Tetragonal LaMnCrGe2 from first principles

LaMnCrGe2 was built from LaMnFeGe2 (I-4m2) by replacing Fe by Cr.

PBE: plane-wave DFT (VASP), gave the structure
PET-OMat-S: machine-learned potential, relaxed for itself

Computing times, on virtual CPUs of a shared server
Method | k-points | One run
PBE (VASP) | 10×10×10 | 2.3 min on 6 CPUs
PET-OMat-S | n/a | under 1 s on 1 CPU
One run is the wall time to compute the 5-atom cell from scratch, at fixed geometry with those k-points, plus any analysis of its bands, orbitals and charges, which differs between methods.

The density of states is a broadened average over interpolated bands, and can be 20% or more from the value at the Fermi level itself. The formation energy's elemental references include antiferromagnetic fcc Mn. Bulk LaMnCrGe2 was computed with parallel spins. At its relaxed geometry under PBE, the lower of two antiparallel starts ends about 145 meV per magnetic atom lower, so the moment, gap and stability given are not the ground state's.

The crystal is tetragonal (I-4m2). Its primitive cell in fractional coordinates:
a, b, c = 4.137, 4.137, 6.236 Å; α, β, γ = 109.37°, 109.37°, 90°
Mn 0.25 0.75 0.5
Cr 0.75 0.25 0.5
Ge 0.3731 0.3731 0.7462
Ge 0.6269 0.6269 0.2538
La 0 0 0

At 0 K, PET-OMat-S finds no imaginary vibration in a supercell of 40 atoms.

Formation energy (eV/atom): PBE gives −0.380, PET-OMat-S gives −0.407
Spin moment per atom (μB): PBE gives 0.92
Volume per atom (Å³): PBE gives 18.85, PET-OMat-S gives 18.91
Bulk modulus (GPa): PET-OMat-S gives 77
Density of states at E_F (states/eV per atom): PBE gives 0.93

It has no band gap in PBE, and the states at the Fermi level are mainly Mn d and Cr d. Local-orbital LDA in the program CP2K disagrees on the spin moment per atom, giving 0.56 μB.